Relaxed structures: HfTiO4

In HfTiO4, every Ti atom was replaced by Ge or Nb. Each began in the structure of HfTiO4, and the atoms and the lattice relaxed within its symmetry.

HfGeO4 (Pmn21), held on the lattice of HfTiO4, relaxed in PBEsol (VASP):
{"group": "Pmn2_1", "cell": {"a": 3.882, "b": 6.208, "c": 9.223}, "sites": [["Ge", "2a", 0, 0.2501, 0.8617], ["Hf", "2a", 0, 0.7501, 0.6412], ["O", "2a", 0, 0.0089, 0.7594], ["O", "2a", 0, 0.2498, 0.0663], ["O", "2a", 0, 0.4913, 0.7594], ["O", "2a", 0, 0.7498, 0.4119]]}
